Relaxed structures: CdHgZnS3

Shear strain was applied to CdHgZnS3 between [1-100] and [11-20]. The strain is the decrease of the right angle between them, in hundredths of a radian. Indices refer to the conventional cell of the ordered crystal (P3m1). Only the atoms relaxed in the strained cells.

CdHgZnS3 (P3m1), +2.25% shear strain between [1-100] and [11-20], relaxed in PBEsol (GPAW):
6
Lattice="3.4922 2.0422 0 -3.4471 1.9642 0 0 0 9.9465" pbc="T T T"
Zn 0.001 0.007 0
S -1.134 2.009 0.657
Hg -1.135 1.97 3.182
S 1.178 2.027 4.205
Cd 1.18 1.995 6.702
S 0.001 0.005 7.634

CdHgZnS3 (P3m1), +4.5% shear strain between [1-100] and [11-20], relaxed in PBEsol (GPAW):
6
Lattice="3.5147 2.0813 0 -3.4246 1.9251 0 0 0 9.9465" pbc="T T T"
Zn 0.003 0.016 -0.001
S -1.11 2.016 0.658
Hg -1.116 1.936 3.182
S 1.198 2.05 4.205
Cd 1.204 1.987 6.702
S 0.002 0.009 7.633

CdHgZnS3 (P3m1), +6.75% shear strain between [1-100] and [11-20], relaxed in PBEsol (GPAW):
6
Lattice="3.5373 2.1203 0 -3.4021 1.8861 0 0 0 9.9465" pbc="T T T"
S -1.086 2.022 0.66
Hg -1.098 1.903 3.183
S 1.216 2.073 4.205
Cd 1.229 1.978 6.701
S 0.003 0.013 7.633
Zn 0.006 0.023 9.945
